Relaxed structures: Cr2N

Superlattices of Cr2N and V2N were built with (0001) interfaces. Each has n planes of Cr and then n of V, and n was varied. Each stands free: its atoms and lattice relaxed, so the two kinds of layer share one in-plane lattice. The two pure crystals are given unstrained, in the same structure.

Cr2N (P-31m), relaxed in LDA (Quantum ESPRESSO):
{"group": "P-31m", "cell": {"a": 4.69, "c": 4.325}, "sites": [["Cr", "6k", 0, 0.3264, 0.2532], ["N", "1a", 0, 0, 0], ["N", "2d", "1/3", "2/3", 0.5]]}

VCrN (P31m), 1 + 1 superlattice, relaxed in PBEsol (our DFT code):
{"group": "P31m", "cell": {"a": 4.798, "c": 4.401}, "sites": [["Cr", "3c", 0, 0.6736, 0.7479], ["N", "1a", 0, 0, 0.9876], ["N", "2b", "1/3", "2/3", 0.5103], ["V", "3c", 0, 0.3324, 0.2493]]}

VCrN (P31m), 1 + 1 superlattice, relaxed in LDA (Quantum ESPRESSO):
{"group": "P31m", "cell": {"a": 4.766, "c": 4.365}, "sites": [["Cr", "3c", 0, 0.3268, 0.2518], ["N", "1a", 0, 0, 0.012], ["N", "2b", "1/3", "2/3", 0.4898], ["V", "3c", 0, 0.6673, 0.7509]]}

VCrN (P31m), 1 + 1 superlattice, relaxed in r2SCAN+rVV10 (our DFT code):
{"group": "P31m", "cell": {"a": 4.809, "c": 4.421}, "sites": [["Cr", "3c", 0, 0.3265, 0.2509], ["N", "1a", 0, 0, 0.0137], ["N", "2b", "1/3", "2/3", 0.4898], ["V", "3c", 0, 0.6675, 0.7513]]}

VCrN (P31m), 1 + 1 superlattice, relaxed in HSE06 (our DFT code):
{"group": "P31m", "cell": {"a": 4.772, "c": 4.406}, "sites": [["Cr", "3c", 0, 0.3215, 0.2541], ["N", "1a", 0, 0, 0.0138], ["N", "2b", "1/3", "2/3", 0.4879], ["V", "3c", 0, 0.6683, 0.7494]]}

VCrN (P-31m), 2 + 2 superlattice, relaxed in PBEsol (our DFT code):
{"group": "P-31m", "cell": {"a": 4.795, "c": 8.804}, "sites": [["Cr", "6k", 0, 0.3293, 0.3777], ["N", "2c", "1/3", "2/3", 0], ["N", "2d", "1/3", "2/3", 0.5], ["N", "2e", 0, 0, 0.2571], ["V", "6k", 0, 0.3344, 0.8709]]}

VCrN (P-31m), 2 + 2 superlattice, relaxed in LDA (Quantum ESPRESSO):
{"group": "P-31m", "cell": {"a": 4.762, "c": 8.734}, "sites": [["Cr", "6k", 0, 0.3298, 0.3775], ["N", "2c", "1/3", "2/3", 0], ["N", "2d", "1/3", "2/3", 0.5], ["N", "2e", 0, 0, 0.257], ["V", "6k", 0, 0.3345, 0.8708]]}

VCrN (P-31m), 2 + 2 superlattice, relaxed in r2SCAN+rVV10 (our DFT code):
{"group": "P-31m", "cell": {"a": 4.81, "c": 8.827}, "sites": [["Cr", "6k", 0, 0.3308, 0.3768], ["N", "2c", "1/3", "2/3", 0], ["N", "2d", "1/3", "2/3", 0.5], ["N", "2e", 0, 0, 0.2578], ["V", "6k", 0, 0.3348, 0.8702]]}

VCrN (P-31m), 2 + 2 superlattice, relaxed in HSE06 (our DFT code):
{"group": "P-31m", "cell": {"a": 4.798, "c": 8.692}, "sites": [["Cr", "6k", 0, 0.3382, 0.3755], ["N", "2c", "1/3", "2/3", 0], ["N", "2d", "1/3", "2/3", 0.5], ["N", "2e", 0, 0, 0.2601], ["V", "6k", 0, 0.3345, 0.87]]}

V2N (P-31m), relaxed in r2SCAN (our DFT code):
{"group": "P-31m", "cell": {"a": 4.874, "c": 4.52}, "sites": [["N", "1a", 0, 0, 0], ["N", "2d", "1/3", "2/3", 0.5], ["V", "6k", 0, 0.3371, 0.2455]]}

V2N (P-31m), relaxed in LDA (Quantum ESPRESSO):
{"group": "P-31m", "cell": {"a": 4.813, "c": 4.459}, "sites": [["N", "1a", 0, 0, 0], ["N", "2d", "1/3", "2/3", 0.5], ["V", "6k", 0, 0.3358, 0.247]]}

V2N (P-31m), relaxed in r2SCAN+rVV10 (our DFT code):
{"group": "P-31m", "cell": {"a": 4.864, "c": 4.511}, "sites": [["N", "1a", 0, 0, 0], ["N", "2d", "1/3", "2/3", 0.5], ["V", "6k", 0, 0.3371, 0.2454]]}

V2N (P-31m), relaxed in HSE06 (our DFT code):
{"group": "P-31m", "cell": {"a": 4.832, "c": 4.486}, "sites": [["N", "1a", 0, 0, 0], ["N", "2d", "1/3", "2/3", 0.5], ["V", "6k", 0, 0.3401, 0.244]]}
